Crystal record: RhPt2Al4 (R-3m)

This crystal was derived from RhCo2Al4 (R-3m) by replacing Co by Pt.

Our DFT code relaxed the cell in r2SCAN, with our DFT code's soft PAW datasets, plane waves to 500 eV, Gaussian smearing of 0.1 eV. A copy was also relaxed with the hybrid HSE06 (our DFT code) and PBEsol (our DFT code).

Computing times, on virtual CPUs of a shared AMD EPYC server
Method | k-points | One run
r2SCAN (our DFT code) | 10×10×10 | 51 s on 1 CPU
PBEsol (our DFT code) | 10×10×10 | 41 s on 1 CPU
r2SCAN+SOC (our DFT code) | 10×10×10 | 67 s on 2 CPUs
HSE06 (our DFT code) | 8×8×8 | 59 s on 6 CPUs
PBEsol+DMFT (w2dynamics) | 10×10×10 | not given
One run is the wall time to compute the 7-atom cell from scratch, at fixed geometry with those k-points, plus any analysis of its bands, orbitals and charges, which differs between methods. DMFT's k-points and times are for primitive cells, which can have fewer atoms, and one run covers its bands and all the iterations of its loop.

The resistivity is only the part that phonons cause in a perfect, ordered crystal, by the Boltzmann equation with harmonic phonons and no thermal expansion. In tests, half of 74 compounds measured 1.1 to 2 times r2SCAN's value, or 1.2 to 2.1 times PBEsol's, in part from their defects. A quarter measured more, carbides often several times as much, and a few about a third less than was computed. Spin-orbit coupling is left out, and can matter with Pt: in tests with Ta, W, Re, Ir and Pt, leaving it out put the resistivity 4 to 36% low. The mean over directions is the inverse of the mean conductivity, and is near a polycrystal's value. HSE06 tends to make a metal's bands too wide and its moments too large, so a GGA is often nearer to measurement.

data_RhPt2Al4
_symmetry_space_group_name_H-M 'R-3m'
_symmetry_Int_Tables_number 166
_cell_length_a 4.218
_cell_length_b 4.218
_cell_length_c 20.56
_cell_angle_alpha 90
_cell_angle_beta 90
_cell_angle_gamma 120
loop_
_atom_site_label
_atom_site_fract_x
_atom_site_fract_y
_atom_site_fract_z
Al1 0 0 0.1285
Al2 0 0 0.3791
Pt1 0 0 0.2509
Rh1 0 0 0

At 0 K, r2SCAN finds no imaginary vibration in a supercell of 448 atoms.

Method | Formation energy (eV/atom) | Volume per atom (Å³) | Resistivity from phonons at 300 K (mean over directions), in μΩ cm | Bulk modulus (GPa)
r2SCAN | −1.124 | 15.08 | 4.5 | n/a
HSE06 | −1.234 | 15.01 | n/a | n/a
PBEsol | −1.036 | 15.01 | 4.7 | 175

It has no band gap in r2SCAN. It has none in HSE06 either. Local-orbital vdW-DF2 in the program SIESTA disagrees on the volume per atom, giving 16.81 Å³. Dynamical mean-field theory (PBEsol+DMFT in w2dynamics; U = 4.5 eV and J = 0.67 eV on Rh d) describes the paramagnet at 600 K. Such results depend on U and J. The paramagnet is a Fermi liquid. It has a mass enhancement of 1.0 and no large unscreened d moment.